Relaxed structures: BaVMnP2

The V and Mn atoms of BaVMnP2 were arranged in different patterns on the sites that they share. All patterns used one cell of 15 atoms with 6 of these sites, and the atoms and the lattice relaxed.

BaVMnP2 (I-4m2), spin-polarized, relaxed in PBEsol (doubtful):
{"group": "I-4m2", "cell": {"a": 3.771, "c": 13.072}, "sites": [["Ba", "2a", 0, 0, 0], ["Mn", "2d", 0, 0.5, 0.75], ["P", "4e", 0, 0, 0.3552], ["V", "2c", 0, 0.5, 0.25]]}

BaVMnP2 (started in I-4m2), spin-polarized, relaxed in r2SCAN (doubtful):
{"group": "F222", "cell": {"a": 5.624, "b": 5.625, "c": 13.178}, "sites": [["Ba", "4a", 0, 0, 0], ["Mn", "4c", 0.25, 0.25, 0.25], ["P", "8g", 0, 0, 0.3541], ["V", "4d", 0.25, 0.25, 0.75]]}

BaVMnP2 (C2), spin-polarized, relaxed in r2SCAN (doubtful):
{"group": "C2", "cell": {"a": 5.637, "b": 16.89, "c": 7.173, "beta": 113.03}, "sites": [["Ba", "2a", 0, 0.3338, 0], ["Ba", "2a", 0, 0.6674, 0], ["Ba", "2a", 0, 0.9987, 0], ["Mn", "2b", 0, 0.2485, 0.5], ["Mn", "2b", 0, 0.7503, 0.5], ["Mn", "2b", 0, 0.9206, 0.5], ["P", "4c", 0.1387, 0.5007, 0.288], ["P", "4c", 0.1494, 0.1622, 0.2932], ["P", "4c", 0.1552, 0.8363, 0.2936], ["V", "2b", 0, 0.0808, 0.5], ["V", "2b", 0, 0.4198, 0.5], ["V", "2b", 0, 0.5816, 0.5]]}
